Computed properties of Ba2InSnAs (P21/m)

Ba2InSnAs was derived from Ba2GaSnAs (P21/m) by replacing Ga by In.

How was it computed?
We optimised the atoms and lattice with plane-wave r2SCAN in VASP, keeping the symmetry. We then ran the hybrid HSE06 (VASP) on the result.

Computing times, on virtual CPUs of a shared Intel Xeon server
Method | k-points | One run
r2SCAN (VASP) | 4×6×3 | not given
r2SCAN (GPAW) | 4×6×3 | 11 min on 8 CPUs
HSE06 (VASP) | 2×3×2 | not given
One run is the wall time to compute the 10-atom cell from scratch, at fixed geometry with those k-points, plus any analysis of its bands, orbitals and charges, which differs between methods.

An atom moved by 0.8 Å as the cell relaxed, so its bonds may not be those that it was built with. The cell's proportions changed by 44% as it relaxed.

What does the calculation predict?
Band gap (eV): r2SCAN gives 0.06, HSE06 gives 0.17
Formation energy (eV/atom): r2SCAN gives −0.960
Volume per atom (Å³): r2SCAN gives 35.42

GAM in the program VASP disagrees on the formation energy, giving −0.461 eV/atom. mBJ in the program VASP has no result, as it failed a test of convergence. The hybrid ωB97X in the program VASP has no result, as it failed a test of convergence.

What is known of its stability?
At 0 K, the machine-learned potential MACE-MPA-0 finds no imaginary vibration in a supercell of 80 atoms.

Where are the atoms?
The crystal is monoclinic (P21/m). Its primitive cell in JSON:
{"lattice_angstrom": [[8.565, 0.0, 1.2742], [0.0, 4.9326, 0.0], [-1.7124, 0.0, 8.1281]], "species": ["In", "In", "As", "As", "Sn", "Sn", "Ba", "Ba", "Ba", "Ba"], "fractional": [[0.5915, 0.75, 0.6654], [0.4085, 0.25, 0.3346], [0.897, 0.75, 0.7625], [0.103, 0.25, 0.2375], [0.5839, 0.75, 0.2828], [0.4161, 0.25, 0.7172], [0.1831, 0.75, 0.5044], [0.8169, 0.25, 0.4956], [0.227, 0.75, 0.0022], [0.773, 0.25, 0.9978]]}